Relaxed structures: ZrTiSi4

Shear strain was applied to ZrTiSi4 between [100] and [010]. The strain is the decrease of the right angle between them, in hundredths of a radian. Indices refer to the conventional cell of the ordered crystal (P-1). Only the atoms relaxed in the strained cells.

ZrTiSi4 (P-1), +1.5% shear strain between [100] and [010], relaxed in r2SCAN (VASP):
{"group": "P-1", "cell": {"a": 5.116, "b": 5.122, "c": 7.368, "alpha": 79.87, "beta": 79.85, "gamma": 89.22}, "sites": [["Si", "2i", 0.0003, 0.7437, 0.5005], ["Si", "2i", 0.1555, 0.4042, 0.8915], ["Si", "2i", 0.3502, 0.0998, 0.1103], ["Si", "2i", 0.4999, 0.7435, 0.4999], ["Ti", "2i", 0.322, 0.5728, 0.2118], ["Zr", "2i", 0.1765, 0.9279, 0.7913]]}

ZrTiSi4 (P-1), +1.5% shear strain between [100] and [010], relaxed in PBEsol (VASP):
{"group": "P-1", "cell": {"a": 5.102, "b": 5.107, "c": 7.244, "alpha": 79.72, "beta": 79.71, "gamma": 89.26}, "sites": [["Si", "2i", 0.0005, 0.7439, 0.5005], ["Si", "2i", 0.1565, 0.4053, 0.8869], ["Si", "2i", 0.3488, 0.0986, 0.1149], ["Si", "2i", 0.4998, 0.2562, 0.5001], ["Ti", "2i", 0.3225, 0.5734, 0.2094], ["Zr", "2i", 0.1761, 0.9273, 0.7933]]}

ZrTiSi4 (P-1), +3% shear strain between [100] and [010], relaxed in r2SCAN (VASP):
{"group": "P-1", "cell": {"a": 5.116, "b": 5.122, "c": 7.372, "alpha": 79.73, "beta": 79.7, "gamma": 88.36}, "sites": [["Si", "2i", 0.0004, 0.7435, 0.5011], ["Si", "2i", 0.1554, 0.4042, 0.8908], ["Si", "2i", 0.3498, 0.0994, 0.111], ["Si", "2i", 0.4995, 0.2563, 0.5007], ["Ti", "2i", 0.3221, 0.5727, 0.2117], ["Zr", "2i", 0.1765, 0.9278, 0.7916]]}

ZrTiSi4 (P-1), +3% shear strain between [100] and [010], relaxed in PBEsol (VASP):
{"group": "P-1", "cell": {"a": 5.102, "b": 5.107, "c": 7.248, "alpha": 79.57, "beta": 79.56, "gamma": 88.4}, "sites": [["Si", "2i", 0.0006, 0.7437, 0.5013], ["Si", "2i", 0.1564, 0.4052, 0.8863], ["Si", "2i", 0.3485, 0.0982, 0.1155], ["Si", "2i", 0.4992, 0.256, 0.5009], ["Ti", "2i", 0.3226, 0.5733, 0.2093], ["Zr", "2i", 0.1761, 0.9271, 0.7936]]}

ZrTiSi4 (P-1), +4.5% shear strain between [100] and [010], relaxed in r2SCAN (VASP):
{"group": "P-1", "cell": {"a": 5.117, "b": 5.122, "c": 7.375, "alpha": 79.58, "beta": 79.55, "gamma": 87.5}, "sites": [["Si", "2i", 0.0005, 0.7432, 0.5018], ["Si", "2i", 0.1553, 0.4041, 0.8901], ["Si", "2i", 0.3494, 0.099, 0.1116], ["Si", "2i", 0.499, 0.2561, 0.5013], ["Ti", "2i", 0.3221, 0.5726, 0.2119], ["Zr", "2i", 0.1766, 0.9276, 0.7917]]}

ZrTiSi4 (P-1), +4.5% shear strain between [100] and [010], relaxed in PBEsol (VASP):
{"group": "P-1", "cell": {"a": 5.103, "b": 5.108, "c": 7.251, "alpha": 79.42, "beta": 79.41, "gamma": 87.54}, "sites": [["Si", "2i", 0.0007, 0.7434, 0.502], ["Si", "2i", 0.1563, 0.4051, 0.8856], ["Si", "2i", 0.3481, 0.0978, 0.1162], ["Si", "2i", 0.4986, 0.2557, 0.5016], ["Ti", "2i", 0.3227, 0.5732, 0.2092], ["Zr", "2i", 0.1762, 0.9269, 0.7938]]}
